Relaxed structures: Ga7AlSe5S3

One point defect at a time was put into Ga7AlSe5S3: S vacancy (site 2 of 3); Se vacancy (site 1 of 5); S-on-Se antisite (site 5 of 5). The perfect cell has 48 atoms. Its lattice was held, and the atoms relaxed.

Ga7AlSe5S3 (P3m1), relaxed in r2SCAN+D3(BJ):
{"group": "P3m1", "cell": {"a": 3.688, "c": 31.841}, "sites": [["Al", "1a", 0, 0, 0.7167], ["Ga", "1a", 0, 0, 0.795], ["Ga", "1b", "1/3", "2/3", 0.2137], ["Ga", "1b", "1/3", "2/3", 0.2901], ["Ga", "1c", "2/3", "1/3", 0.0352], ["Ga", "1c", "2/3", "1/3", 0.4617], ["Ga", "1c", "2/3", "1/3", 0.538], ["Ga", "1c", "2/3", "1/3", 0.9588], ["S", "1a", 0, 0, 0.927], ["S", "1c", "2/3", "1/3", 0.3222], ["S", "1c", "2/3", "1/3", 0.8273], ["Se", "1a", 0, 0, 0.0725], ["Se", "1b", "1/3", "2/3", 0.4246], ["Se", "1b", "1/3", "2/3", 0.5753], ["Se", "1c", "2/3", "1/3", 0.1766], ["Se", "1c", "2/3", "1/3", 0.6804]]}

Ga7AlSe5S3 (P3m1), relaxed in rVV10:
{"group": "P3m1", "cell": {"a": 3.769, "c": 31.775}, "sites": [["Al", "1a", 0, 0, 0.7162], ["Ga", "1a", 0, 0, 0.7955], ["Ga", "1b", "1/3", "2/3", 0.2127], ["Ga", "1b", "1/3", "2/3", 0.2907], ["Ga", "1c", "2/3", "1/3", 0.0359], ["Ga", "1c", "2/3", "1/3", 0.4611], ["Ga", "1c", "2/3", "1/3", 0.539], ["Ga", "1c", "2/3", "1/3", 0.9579], ["S", "1a", 0, 0, 0.9255], ["S", "1c", "2/3", "1/3", 0.3234], ["S", "1c", "2/3", "1/3", 0.8285], ["Se", "1a", 0, 0, 0.0741], ["Se", "1b", "1/3", "2/3", 0.4231], ["Se", "1b", "1/3", "2/3", 0.5772], ["Se", "1c", "2/3", "1/3", 0.1747], ["Se", "1c", "2/3", "1/3", 0.6794]]}

A neutral S vacancy (site 2 of 3) in Ga7AlSe5S3 (P3m1), 48-atom cell, relaxed in r2SCAN+D3(BJ):
{"group": "P31m", "cell": {"a": 6.387, "c": 31.841}, "sites": [["Al", "3c", 0, 0.3333, 0.2841], ["Ga", "1a", 0, 0, 0.0402], ["Ga", "1a", 0, 0, 0.4641], ["Ga", "1a", 0, 0, 0.5402], ["Ga", "1a", 0, 0, 0.9637], ["Ga", "2b", "1/3", "2/3", 0.0404], ["Ga", "2b", "1/3", "2/3", 0.4648], ["Ga", "2b", "1/3", "2/3", 0.5412], ["Ga", "2b", "1/3", "2/3", 0.964], ["Ga", "3c", 0, 0.3332, 0.2058], ["Ga", "3c", 0, 0.6801, 0.7833], ["Ga", "3c", 0, 0.701, 0.7061], ["S", "1a", 0, 0, 0.1734], ["S", "2b", "1/3", "2/3", 0.1735], ["S", "2b", "1/3", "2/3", 0.6781], ["S", "3c", 0, 0.3331, 0.0722], ["Se", "1a", 0, 0, 0.3206], ["Se", "1a", 0, 0, 0.8249], ["Se", "2b", "1/3", "2/3", 0.3205], ["Se", "2b", "1/3", "2/3", 0.8182], ["Se", "3c", 0, 0.3339, 0.9266], ["Se", "3c", 0, 0.6657, 0.4272], ["Se", "3c", 0, 0.6685, 0.578]]}

A neutral S vacancy (site 2 of 3) in Ga7AlSe5S3 (P3m1), 48-atom cell, relaxed in rVV10:
{"group": "P31m", "cell": {"a": 6.528, "c": 31.775}, "sites": [["Al", "3c", 0, 0.3332, 0.2844], ["Ga", "1a", 0, 0, 0.0413], ["Ga", "1a", 0, 0, 0.4628], ["Ga", "1a", 0, 0, 0.5406], ["Ga", "1a", 0, 0, 0.9631], ["Ga", "2b", "1/3", "2/3", 0.0415], ["Ga", "2b", "1/3", "2/3", 0.4637], ["Ga", "2b", "1/3", "2/3", 0.5418], ["Ga", "2b", "1/3", "2/3", 0.9634], ["Ga", "3c", 0, 0.3332, 0.205], ["Ga", "3c", 0, 0.6789, 0.7846], ["Ga", "3c", 0, 0.6997, 0.7054], ["S", "1a", 0, 0, 0.172], ["S", "2b", "1/3", "2/3", 0.1721], ["S", "2b", "1/3", "2/3", 0.6767], ["S", "3c", 0, 0.3331, 0.0738], ["Se", "1a", 0, 0, 0.3213], ["Se", "1a", 0, 0, 0.827], ["Se", "2b", "1/3", "2/3", 0.3212], ["Se", "2b", "1/3", "2/3", 0.8206], ["Se", "3c", 0, 0.3341, 0.925], ["Se", "3c", 0, 0.6655, 0.4251], ["Se", "3c", 0, 0.669, 0.5795]]}

A neutral Se vacancy (site 1 of 5) in Ga7AlSe5S3 (P3m1), 48-atom cell, relaxed in r2SCAN+D3(BJ):
{"group": "P31m", "cell": {"a": 6.387, "c": 31.841}, "sites": [["Al", "3c", 0, 0.2852, 0.2868], ["Ga", "1a", 0, 0, 0.0427], ["Ga", "1a", 0, 0, 0.4597], ["Ga", "1a", 0, 0, 0.5359], ["Ga", "1a", 0, 0, 0.9662], ["Ga", "2b", "1/3", "2/3", 0.0424], ["Ga", "2b", "1/3", "2/3", 0.4589], ["Ga", "2b", "1/3", "2/3", 0.5353], ["Ga", "2b", "1/3", "2/3", 0.966], ["Ga", "3c", 0, 0.3192, 0.2083], ["Ga", "3c", 0, 0.6667, 0.7089], ["Ga", "3c", 0, 0.6667, 0.7854], ["S", "1a", 0, 0, 0.1712], ["S", "1a", 0, 0, 0.6768], ["S", "2b", "1/3", "2/3", 0.1787], ["S", "2b", "1/3", "2/3", 0.6768], ["S", "3c", 0, 0.334, 0.0744], ["Se", "1a", 0, 0, 0.8226], ["Se", "2b", "1/3", "2/3", 0.3188], ["Se", "2b", "1/3", "2/3", 0.8226], ["Se", "3c", 0, 0.3331, 0.9287], ["Se", "3c", 0, 0.6659, 0.5726], ["Se", "3c", 0, 0.6684, 0.4218]]}

A neutral Se vacancy (site 1 of 5) in Ga7AlSe5S3 (P3m1), 48-atom cell, relaxed in rVV10:
{"group": "P31m", "cell": {"a": 6.528, "c": 31.775}, "sites": [["Al", "3c", 0, 0.2865, 0.2872], ["Ga", "1a", 0, 0, 0.0433], ["Ga", "1a", 0, 0, 0.4592], ["Ga", "1a", 0, 0, 0.537], ["Ga", "1a", 0, 0, 0.9651], ["Ga", "2b", "1/3", "2/3", 0.043], ["Ga", "2b", "1/3", "2/3", 0.4582], ["Ga", "2b", "1/3", "2/3", 0.5363], ["Ga", "2b", "1/3", "2/3", 0.9649], ["Ga", "3c", 0, 0.3203, 0.2074], ["Ga", "3c", 0, 0.6667, 0.7085], ["Ga", "3c", 0, 0.6667, 0.7866], ["S", "1a", 0, 0, 0.1698], ["S", "1a", 0, 0, 0.6758], ["S", "2b", "1/3", "2/3", 0.177], ["S", "2b", "1/3", "2/3", 0.6758], ["S", "3c", 0, 0.3341, 0.0755], ["Se", "1a", 0, 0, 0.8247], ["Se", "2b", "1/3", "2/3", 0.3198], ["Se", "2b", "1/3", "2/3", 0.8247], ["Se", "3c", 0, 0.333, 0.9267], ["Se", "3c", 0, 0.6657, 0.5746], ["Se", "3c", 0, 0.6687, 0.4202]]}

A neutral S-on-Se antisite (site 5 of 5) in Ga7AlSe5S3 (P3m1), 48-atom cell, relaxed in r2SCAN+D3(BJ):
{"group": "P31m", "cell": {"a": 6.387, "c": 31.841}, "sites": [["Al", "3c", 0, 0.6667, 0.2835], ["Ga", "1a", 0, 0, 0.7093], ["Ga", "1a", 0, 0, 0.7857], ["Ga", "2b", "1/3", "2/3", 0.7093], ["Ga", "2b", "1/3", "2/3", 0.7857], ["Ga", "3c", 0, 0.3262, 0.5393], ["Ga", "3c", 0, 0.3313, 0.4629], ["Ga", "3c", 0, 0.3333, 0.9646], ["Ga", "3c", 0, 0.3333, 0.041], ["Ga", "3c", 0, 0.6667, 0.2053], ["S", "1a", 0, 0, 0.5721], ["S", "3c", 0, 0.3331, 0.6772], ["S", "3c", 0, 0.3333, 0.1729], ["S", "3c", 0, 0.6667, 0.0729], ["Se", "1a", 0, 0, 0.4249], ["Se", "2b", "1/3", "2/3", 0.426], ["Se", "2b", "1/3", "2/3", 0.5759], ["Se", "3c", 0, 0.3334, 0.8228], ["Se", "3c", 0, 0.3334, 0.3199], ["Se", "3c", 0, 0.6667, 0.9273]]}

A neutral S-on-Se antisite (site 5 of 5) in Ga7AlSe5S3 (P3m1), 48-atom cell, relaxed in rVV10:
{"group": "P31m", "cell": {"a": 6.528, "c": 31.775}, "sites": [["Al", "3c", 0, 0.6667, 0.2841], ["Ga", "1a", 0, 0, 0.7086], ["Ga", "1a", 0, 0, 0.7867], ["Ga", "2b", "1/3", "2/3", 0.7086], ["Ga", "2b", "1/3", "2/3", 0.7867], ["Ga", "3c", 0, 0.3262, 0.54], ["Ga", "3c", 0, 0.3314, 0.462], ["Ga", "3c", 0, 0.3333, 0.0419], ["Ga", "3c", 0, 0.3333, 0.9639], ["Ga", "3c", 0, 0.6667, 0.2047], ["S", "1a", 0, 0, 0.5733], ["S", "3c", 0, 0.3331, 0.676], ["S", "3c", 0, 0.3333, 0.1718], ["S", "3c", 0, 0.6667, 0.0743], ["Se", "1a", 0, 0, 0.423], ["Se", "2b", "1/3", "2/3", 0.4241], ["Se", "2b", "1/3", "2/3", 0.5776], ["Se", "3c", 0, 0.3333, 0.8247], ["Se", "3c", 0, 0.3334, 0.3209], ["Se", "3c", 0, 0.6667, 0.9256]]}
